TaReTe4 (Pmmn)

TaReTe4 was modelled from MoReTe4 (Pmmn; itself made from MoTe2 by substitution) by replacing Mo by Ta.

VASP relaxed the cell in rev-vdW-DF2, with PBE PAW potentials (Te, Ta_pv, Re), a 450 eV cutoff, Gaussian smearing of 0.1 eV. That geometry also served for the hybrid HSE06 (VASP) and the hybrid sX-LDA (VASP). A copy was also relaxed with r2SCAN+rVV10 (VASP).

Computing times, on virtual CPUs of a shared Intel Xeon server
Method | k-points | One run
rev-vdW-DF2 (VASP) | 9×2×5 | 2.8 min on 12 CPUs
r2SCAN+rVV10 (VASP) | 9×2×5 | 4.2 min on 16 CPUs
TM (VASP) | 9×2×5 | 8.1 min on 2 CPUs
HSE06 (VASP) | 5×1×3 | 4.2 min on 12 CPUs
sX-LDA (VASP) | 5×1×3 | 7.4 min on 12 CPUs
One run is the wall time to compute the 12-atom cell from scratch, at fixed geometry with those k-points, plus any analysis of its bands, orbitals and charges, which differs between methods.

Spin-orbit coupling is left out of the properties listed below, though the crystal holds Re and Te. sX-LDA is the LDA with full exact exchange under Thomas-Fermi (exponential) screening. This is VASP's form of it, with one range for all crystals, so its errors needn't be those of other published forms. sX-LDA typically makes a semiconductor's gap 0.5 eV too narrow.

The crystal is orthorhombic (Pmmn). Its primitive cell in POSCAR format:
TaReTe4
1.0
3.5709 0 0
0 14.0893 0
0 0 6.154
Ta Te Re
2 8 2
Direct
0.5 0.5 0.422
0 0 0.578
0 0.1264 0.9225
0.5 0.6264 0.0775
0.5 0.3736 0.0775
0 0.8736 0.9225
0.5 0.1326 0.41
0 0.6326 0.59
0 0.3674 0.59
0.5 0.8674 0.41
0 0.5 0.9097
0.5 0 0.0903

Ta has 6 Te at 2.77 to 2.78 Å; Re has 6 Te at 2.71 to 2.73 Å.

Band gap (eV): rev-vdW-DF2 gives 0.57, HSE06 gives 0.98, r2SCAN+rVV10 gives 0.61, sX-LDA gives 0.65
Formation energy (eV/atom): rev-vdW-DF2 gives −0.185, r2SCAN+rVV10 gives −0.250
Volume per atom (Å³): rev-vdW-DF2 gives 25.80, r2SCAN+rVV10 gives 26.23
Harmonic-mean electron mass (m_e): rev-vdW-DF2 gives 0.944

In rev-vdW-DF2 the gap is indirect; the valence edge is mainly Ta d, Te p and Re d; the conduction edge is mainly Re d.